Relaxed structures: Ti4GaAlC2

In Ti4GaAlC2, one C atom in 8 was replaced by B, N or Si. All runs used one cell of 32 atoms, in which the atoms and the lattice relaxed.

Ti4GaAlC2 (P-6m2), relaxed in PBEsol (VASP):
{"group": "P-6m2", "cell": {"a": 3.041, "c": 13.472}, "sites": [["Al", "1b", 0, 0, 0.5], ["C", "2h", "1/3", "2/3", 0.2469], ["Ga", "1e", "2/3", "1/3", 0], ["Ti", "2g", 0, 0, 0.1628], ["Ti", "2i", "2/3", "1/3", 0.3315]]}

B substituting for C in Ti4GaAlC2 (P-6m2), 1 in 8, relaxed in PBEsol (VASP):
{"group": "P3m1", "cell": {"a": 6.102, "c": 13.506}, "sites": [["Al", "1c", "2/3", "1/3", 0.498], ["Al", "3d", 0.1677, 0.3353, 0.4995], ["B", "1a", 0, 0, 0.7526], ["C", "1a", 0, 0, 0.2469], ["C", "3d", 0, 0.5, 0.2469], ["C", "3d", 0.0001, 0.5, 0.7532], ["Ga", "1b", "1/3", "2/3", 0.0019], ["Ga", "3d", 0.3359, 0.1679, 0.0005], ["Ti", "1b", "1/3", "2/3", 0.331], ["Ti", "1b", "1/3", "2/3", 0.669], ["Ti", "1c", "2/3", "1/3", 0.1635], ["Ti", "1c", "2/3", "1/3", 0.8368], ["Ti", "3d", 0.1666, 0.3331, 0.1631], ["Ti", "3d", 0.1699, 0.3398, 0.8388], ["Ti", "3d", 0.3331, 0.1666, 0.3313], ["Ti", "3d", 0.3412, 0.1706, 0.6668]]}

N substituting for C in Ti4GaAlC2 (P-6m2), 1 in 8, relaxed in PBEsol (VASP):
{"group": "P3m1", "cell": {"a": 6.071, "c": 13.433}, "sites": [["Al", "1c", "2/3", "1/3", 0.501], ["Al", "3d", 0.1661, 0.3321, 0.5002], ["C", "1a", 0, 0, 0.247], ["C", "3d", 0.5, 0, 0.2469], ["C", "3d", 0.5, 0.0001, 0.753], ["Ga", "1b", "1/3", "2/3", 0.9991], ["Ga", "3d", 0.3316, 0.1658, 0.9998], ["N", "1a", 0, 0, 0.7531], ["Ti", "1b", "1/3", "2/3", 0.332], ["Ti", "1b", "1/3", "2/3", 0.6678], ["Ti", "1c", "2/3", "1/3", 0.1624], ["Ti", "1c", "2/3", "1/3", 0.8378], ["Ti", "3d", 0.1658, 0.3316, 0.8366], ["Ti", "3d", 0.1667, 0.3334, 0.1627], ["Ti", "3d", 0.3309, 0.1655, 0.669], ["Ti", "3d", 0.3334, 0.1667, 0.3318]]}

Si substituting for C in Ti4GaAlC2 (P-6m2), 1 in 8, relaxed in PBEsol (VASP):
{"group": "P3m1", "cell": {"a": 6.177, "c": 13.5}, "sites": [["Al", "1c", "2/3", "1/3", 0.4917], ["Al", "3d", 0.1694, 0.3388, 0.4986], ["C", "1a", 0, 0, 0.2468], ["C", "3d", 0.0001, 0.5, 0.2468], ["C", "3d", 0.0001, 0.5, 0.7537], ["Ga", "1b", "1/3", "2/3", 0.0078], ["Ga", "3d", 0.3389, 0.1695, 0.0015], ["Si", "1a", 0, 0, 0.7509], ["Ti", "1b", "1/3", "2/3", 0.3298], ["Ti", "1b", "1/3", "2/3", 0.67], ["Ti", "1c", "2/3", "1/3", 0.1647], ["Ti", "1c", "2/3", "1/3", 0.8368], ["Ti", "3d", 0.1662, 0.3324, 0.1635], ["Ti", "3d", 0.1807, 0.3613, 0.8443], ["Ti", "3d", 0.3324, 0.1662, 0.3307], ["Ti", "3d", 0.366, 0.183, 0.6614]]}
